Rh5AgP (P4/mmm)

This crystal was built from Pd5AgP (P4/mmm) by replacing Pd by Rh.

r2SCAN: meta-GGA DFT (VASP), gave the structure
PBEsol: plane-wave DFT (GPAW), relaxed for itself
PET-OMat-S: machine-learned potential, relaxed for itself
revTPSS: meta-GGA DFT (VASP), at the r2SCAN geometry

Computing times, on virtual CPUs of a shared AMD EPYC server
Method | k-points | One run
r2SCAN (VASP) | 9×9×5 | not given
PBEsol (GPAW) | 9×9×5 | 1.7 min on 4 CPUs
revTPSS (VASP) | 9×9×5 | not given
PET-OMat-S | n/a | under 1 s on 1 CPU
One run is the wall time to compute the 7-atom cell from scratch, at fixed geometry with those k-points, plus any analysis of its bands, orbitals and charges, which differs between methods.

The formation energy's elemental references include orthorhombic P. Optical values are for the mean permittivity over polarisations, from direct transitions, broadened by 0.1 eV or more, and lack excitons, local fields and phonons. They have a k-mesh of their own (16×16×10), which can leave them a few per cent off. Free electrons have Gaussian fillings of 0.2 eV here, and an assumed damping of 0.1 eV. In tests on known metals, the reflectance of orange or red light was typically 5 points off, but up to 30 in coloured ones such as copper and gold. In tests on known crystals, the index and extinction at 193 nm were typically 0.1 off, and at times 0.6. The density of states is a broadened average over interpolated bands, and can be 20% or more from the value at the Fermi level itself.

Property | Method and value
Formation energy (eV/atom) | r2SCAN gives −0.117, PBEsol gives −0.090, PET-OMat-S gives −0.094
Volume per atom (Å³) | r2SCAN gives 14.41, PBEsol gives 14.25, PET-OMat-S gives 14.64
Reflectance at 589 nm (%) | r2SCAN gives 72.0, PBEsol gives 68.7
Refractive index at 589 nm | r2SCAN gives 2.05, PBEsol gives 1.89
Extinction coefficient at 193 nm | r2SCAN gives 1.49, PBEsol gives 1.64
Bulk modulus (GPa) | PET-OMat-S gives 198
Density of states at E_F (states/eV per atom) | r2SCAN gives 0.93, PBEsol gives 1.06, revTPSS gives 1.02

It has no band gap in r2SCAN, and the states at the Fermi level are mainly Rh d.

At 0 K, PET-OMat-S finds no imaginary vibration in a supercell of 56 atoms.

The crystal is tetragonal (P4/mmm). Its primitive cell in extended XYZ format, in Å:
7
Lattice="3.8912 0 0 0 3.8912 0 0 0 6.6609" pbc="T T T"
P 0 0 3.33
Rh 0 0 0
Rh 0 1.946 1.986
Rh 0 1.946 4.675
Rh 1.946 0 1.986
Rh 1.946 0 4.675
Ag 1.946 1.946 0